Orthorhombic SnPb3Ge2Si2 from first principles

SnPb3Ge2Si2 was modelled from Sn2GeSi (Pmm2; itself made from Si by substitution) by replacing 75% of the Sn by Pb in an ordered pattern.

Our DFT code relaxed the cell in LDA, with our DFT code's soft PAW datasets, plane waves to 420 eV, Gaussian smearing of 0.1 eV. A copy was also relaxed with the machine-learned potential PET-OMAD-S.

Computing times, on virtual CPUs of a shared Intel Xeon (Granite Rapids) server
Method | k-points | One run
LDA (our DFT code) | 6×6×6 | 2.5 min on 1 CPU
r2SCAN+SOC (our DFT code) | 6×6×6 | 11 min on 2 CPUs
PET-OMAD-S | n/a | under 1 s on 1 CPU
One run is the wall time to compute the 8-atom cell from scratch, at fixed geometry with those k-points, plus any analysis of its bands, orbitals and charges, which differs between methods.

The density of states is a broadened average over interpolated bands, and can be 20% or more from the value at the Fermi level itself.

{"space_group": "Fmm2 (No. 42)", "abc_angstrom": [7.785, 8.873, 13.287], "angles": [90, 90, 90], "sites": [["Si", "8c", 0, 0.25, 0.1338], ["Ge", "8b", 0.25, 0.25, 0.2367], ["Pb", "8d", 0.2271, 0, 0.3548], ["Pb", "4a", 0, 0, 0.0179], ["Sn", "4a", 0, 0, 0.5315]]}

Property | LDA | PET-OMAD-S
Formation energy (eV/atom) | 0.278 | 0.265
Volume per atom (Å³) | 28.68 | 29.65
Bulk modulus (GPa) | n/a | 45
Density of states within 0.4 eV of E_F (states/eV per atom) | 0.33 | n/a

It has no band gap in LDA. Local-orbital LDA in the program CP2K has no result, as it relaxes the crystal to another structure.

At 0 K, PET-OMAD-S finds no imaginary vibration in a supercell of 64 atoms. In LDA it is unstable against its elements.